Relaxed structures: FeTe

Sheets with different numbers of (001) layers were taken from layered FeTe, stacked as in the bulk. Each sheet stands free in vacuum, and its atoms and in-plane lattice relaxed.

FeTe (P4/nmm), spin-polarized, relaxed in PBE+D3(BJ) (GPAW):
{"group": "P4/nmm", "origin": 2, "cell": {"a": 3.609, "c": 6.261}, "sites": [["Fe", "2a", 0.25, 0.75, 0], ["Te", "2c", 0.25, 0.25, 0.7079]]}

A sheet of FeTe (P4/nmm), 1 layer, spin-polarized, relaxed in PBE+D3(BJ) (GPAW):
4
Lattice="3.5782 0 0 0 3.5782 0 0 0 16.6575" pbc="T T F"
Te 0 1.789 6.49
Fe 0 0 8.329
Fe 1.789 1.789 8.329
Te 1.789 0 10.168

A sheet of FeTe (P4/nmm), 2 layers, spin-polarized, relaxed in PBE+D3(BJ) (GPAW):
8
Lattice="3.5843 0 0 0 3.5843 0 0 0 22.9314" pbc="T T F"
Te 0 1.792 6.42
Fe 0 0 8.27
Fe 1.792 1.792 8.27
Te 1.792 0 10.117
Te 0 1.792 12.814
Fe 0 0 14.662
Fe 1.792 1.792 14.662
Te 1.792 0 16.512

A sheet of FeTe (P4/nmm), 3 layers, spin-polarized, relaxed in PBE+D3(BJ) (GPAW):
12
Lattice="3.5932 0 0 0 3.5932 0 0 0 29.2053" pbc="T T F"
Te 0 1.797 6.444
Fe 0 0 8.285
Fe 1.797 1.797 8.285
Te 1.797 0 10.124
Te 0 1.797 12.752
Fe 0 0 14.603
Fe 1.797 1.797 14.603
Te 1.797 0 16.453
Te 0 1.797 19.082
Fe 0 0 20.92
Fe 1.797 1.797 20.92
Te 1.797 0 22.761

A sheet of FeTe (P4/nmm), 4 layers, spin-polarized, relaxed in PBE+D3(BJ) (GPAW):
16
Lattice="3.5988 0 0 0 3.5988 0 0 0 35.4793" pbc="T T F"
Te 0 1.799 6.482
Fe 0 0 8.32
Fe 1.799 1.799 8.32
Te 1.799 0 10.155
Te 0 1.799 12.777
Fe 0 0 14.613
Fe 1.799 1.799 14.613
Te 1.799 0 16.449
Te 0 1.799 19.03
Fe 0 0 20.866
Fe 1.799 1.799 20.866
Te 1.799 0 22.702
Te 0 1.799 25.324
Fe 0 0 27.16
Fe 1.799 1.799 27.16
Te 1.799 0 28.997
